Relaxed structures: Nb2TiVO8

A uniaxial stress strained Nb2TiVO8 along [010]. Positive strain is tensile. Indices refer to the conventional cell of the ordered crystal (Cm). The atoms and the rest of the lattice relaxed, so that the only stress is the imposed one.

Nb2TiVO8 (Cm), -1.5% uniaxial strain along [010], spin-polarized, relaxed in PBEsol (VASP):
{"group": "Cm", "cell": {"a": 12.346, "b": 3.841, "c": 6.605, "beta": 106.95}, "sites": [["Nb", "2a", 0.2015, 0, 0.29], ["Nb", "2a", 0.3953, 0.5, 0.2841], ["O", "2a", 0.0583, 0, 0.3582], ["O", "2a", 0.134, 0.5, 0.6982], ["O", "2a", 0.1417, 0, 0.0048], ["O", "2a", 0.2348, 0.5, 0.356], ["O", "2a", 0.2612, 0, 0.6447], ["O", "2a", 0.3548, 0.5, 0.9948], ["O", "2a", 0.3766, 0, 0.3267], ["O", "2a", 0.4446, 0.5, 0.6377], ["Ti", "2a", 0.0996, 0, 0.7022], ["V", "2a", 0.2975, 0.5, 0.7026]]}

Nb2TiVO8 (Cm), -0.75% uniaxial strain along [010], spin-polarized, relaxed in PBEsol (VASP):
{"group": "Cm", "cell": {"a": 12.293, "b": 3.87, "c": 6.591, "beta": 106.86}, "sites": [["Nb", "2a", 0.2027, 0, 0.2908], ["Nb", "2a", 0.3948, 0.5, 0.2844], ["O", "2a", 0.0587, 0, 0.3591], ["O", "2a", 0.1333, 0.5, 0.6981], ["O", "2a", 0.1425, 0, 0.0052], ["O", "2a", 0.2339, 0.5, 0.3552], ["O", "2a", 0.2614, 0, 0.6454], ["O", "2a", 0.3541, 0.5, 0.9948], ["O", "2a", 0.3781, 0, 0.3254], ["O", "2a", 0.444, 0.5, 0.6375], ["Ti", "2a", 0.0999, 0, 0.702], ["V", "2a", 0.2965, 0.5, 0.7021]]}

Nb2TiVO8 (Cm), +0.75% uniaxial strain along [010], spin-polarized, relaxed in PBEsol (VASP):
{"group": "Cm", "cell": {"a": 12.199, "b": 3.929, "c": 6.56, "beta": 106.71}, "sites": [["Nb", "2a", 0.2052, 0, 0.2928], ["Nb", "2a", 0.3942, 0.5, 0.2852], ["O", "2a", 0.0595, 0, 0.3615], ["O", "2a", 0.1321, 0.5, 0.6981], ["O", "2a", 0.1437, 0, 0.0063], ["O", "2a", 0.2323, 0.5, 0.3538], ["O", "2a", 0.2619, 0, 0.6475], ["O", "2a", 0.353, 0.5, 0.9946], ["O", "2a", 0.3808, 0, 0.3206], ["O", "2a", 0.4427, 0.5, 0.6365], ["Ti", "2a", 0.1004, 0, 0.7019], ["V", "2a", 0.2943, 0.5, 0.7012]]}

Nb2TiVO8 (Cm), +1.5% uniaxial strain along [010], spin-polarized, relaxed in PBEsol (VASP):
{"group": "Cm", "cell": {"a": 12.143, "b": 3.958, "c": 6.545, "beta": 106.62}, "sites": [["Nb", "2a", 0.2067, 0, 0.2937], ["Nb", "2a", 0.3938, 0.5, 0.2856], ["O", "2a", 0.0601, 0, 0.3635], ["O", "2a", 0.1316, 0.5, 0.6981], ["O", "2a", 0.1441, 0, 0.0068], ["O", "2a", 0.2315, 0.5, 0.3533], ["O", "2a", 0.2623, 0, 0.6486], ["O", "2a", 0.3525, 0.5, 0.9943], ["O", "2a", 0.3822, 0, 0.3178], ["O", "2a", 0.4418, 0.5, 0.6358], ["Ti", "2a", 0.1005, 0, 0.7016], ["V", "2a", 0.293, 0.5, 0.7009]]}

Nb2TiVO8 (Cm), +1.5% uniaxial strain along [010], other dimensions held, spin-polarized, relaxed in PBEsol (VASP):
{"group": "Cm", "cell": {"a": 12.247, "b": 3.958, "c": 6.575, "beta": 106.79}, "sites": [["Nb", "2a", 0.2053, 0, 0.294], ["Nb", "2a", 0.3943, 0.5, 0.2856], ["O", "2a", 0.0593, 0, 0.3611], ["O", "2a", 0.1328, 0.5, 0.6984], ["O", "2a", 0.1441, 0, 0.0072], ["O", "2a", 0.2326, 0.5, 0.3531], ["O", "2a", 0.2613, 0, 0.6472], ["O", "2a", 0.353, 0.5, 0.9953], ["O", "2a", 0.3797, 0, 0.3186], ["O", "2a", 0.443, 0.5, 0.6358], ["Ti", "2a", 0.1006, 0, 0.7027], ["V", "2a", 0.2938, 0.5, 0.7011]]}
